Relaxed structures: Sc2CoGa

In Sc2CoGa, one Co atom in 8 was replaced by Al or Rh. All runs used one cell of 32 atoms, in which the atoms and the lattice relaxed.

Sc2CoGa (P4/mmm), spin-polarized, relaxed in r2SCAN:
{"group": "P4/mmm", "cell": {"a": 3.251, "c": 6.529}, "sites": [["Co", "1c", 0.5, 0.5, 0], ["Ga", "1d", 0.5, 0.5, 0.5], ["Sc", "2g", 0, 0, 0.2319]]}

Sc2CoGa (P4/mmm), spin-polarized, relaxed in HSE06 (doubtful):
{"group": "P4/mmm", "cell": {"a": 3.277, "c": 6.62}, "sites": [["Co", "1c", 0.5, 0.5, 0], ["Ga", "1d", 0.5, 0.5, 0.5], ["Sc", "2g", 0, 0, 0.2317]]}

Al substituting for Co in Sc2CoGa (P4/mmm), 1 in 8, spin-polarized, relaxed in r2SCAN:
{"group": "I4/mmm", "cell": {"a": 9.222, "c": 13.169}, "sites": [["Al", "2a", 0, 0, 0], ["Co", "2b", 0, 0, 0.5], ["Co", "4c", 0, 0.5, 0], ["Co", "8h", 0.2457, 0.2457, 0], ["Ga", "4d", 0, 0.5, 0.25], ["Ga", "4e", 0, 0, 0.2475], ["Ga", "8f", 0.25, 0.25, 0.25], ["Sc", "16n", 0, 0.2483, 0.3846], ["Sc", "16n", 0, 0.2585, 0.1189]]}

Al substituting for Co in Sc2CoGa (P4/mmm), 1 in 8, spin-polarized, relaxed in PBEsol:
{"group": "I4/mmm", "cell": {"a": 9.031, "c": 13.1}, "sites": [["Al", "2a", 0, 0, 0], ["Co", "2b", 0, 0, 0.5], ["Co", "4c", 0, 0.5, 0], ["Co", "8h", 0.245, 0.245, 0], ["Ga", "4d", 0, 0.5, 0.25], ["Ga", "4e", 0, 0, 0.246], ["Ga", "8f", 0.25, 0.25, 0.25], ["Sc", "16n", 0, 0.2475, 0.386], ["Sc", "16n", 0, 0.2596, 0.1173]]}

Al substituting for Co in Sc2CoGa (P4/mmm), 1 in 8, spin-polarized, relaxed in HSE06:
{"group": "I4/mmm", "cell": {"a": 9.309, "c": 13.24}, "sites": [["Al", "2a", 0, 0, 0], ["Co", "2b", 0, 0, 0.5], ["Co", "4c", 0, 0.5, 0], ["Co", "8h", 0.2468, 0.2468, 0], ["Ga", "4d", 0, 0.5, 0.25], ["Ga", "4e", 0, 0, 0.2489], ["Ga", "8f", 0.25, 0.25, 0.25], ["Sc", "16n", 0, 0.2491, 0.3842], ["Sc", "16n", 0, 0.2575, 0.1193]]}

Rh substituting for Co in Sc2CoGa (P4/mmm), 1 in 8, spin-polarized, relaxed in r2SCAN:
{"group": "I4/mmm", "cell": {"a": 9.198, "c": 13.101}, "sites": [["Co", "2b", 0, 0, 0.5], ["Co", "4c", 0, 0.5, 0], ["Co", "8h", 0.2499, 0.2499, 0], ["Ga", "4d", 0, 0.5, 0.25], ["Ga", "4e", 0, 0, 0.2524], ["Ga", "8f", 0.25, 0.25, 0.25], ["Rh", "2a", 0, 0, 0], ["Sc", "16n", 0, 0.2502, 0.3843], ["Sc", "16n", 0, 0.2515, 0.1168]]}

Rh substituting for Co in Sc2CoGa (P4/mmm), 1 in 8, spin-polarized, relaxed in PBEsol:
{"group": "I4/mmm", "cell": {"a": 9.002, "c": 13.074}, "sites": [["Co", "2b", 0, 0, 0.5], ["Co", "4c", 0, 0.5, 0], ["Co", "8h", 0.2497, 0.2497, 0], ["Ga", "4d", 0, 0.5, 0.25], ["Ga", "4e", 0, 0, 0.2493], ["Ga", "8f", 0.25, 0.25, 0.25], ["Rh", "2a", 0, 0, 0], ["Sc", "16n", 0, 0.249, 0.3858], ["Sc", "16n", 0, 0.2534, 0.1155]]}

Rh substituting for Co in Sc2CoGa (P4/mmm), 1 in 8, spin-polarized, relaxed in HSE06 (doubtful):
{"group": "I4/mmm", "cell": {"a": 9.273, "c": 13.225}, "sites": [["Co", "2b", 0, 0, 0.5], ["Co", "4c", 0, 0.5, 0], ["Co", "8h", 0.2498, 0.2498, 0], ["Ga", "4d", 0, 0.5, 0.25], ["Ga", "4e", 0, 0, 0.2532], ["Ga", "8f", 0.25, 0.25, 0.25], ["Rh", "2a", 0, 0, 0], ["Sc", "16n", 0, 0.25, 0.1166], ["Sc", "16n", 0, 0.2507, 0.3839]]}
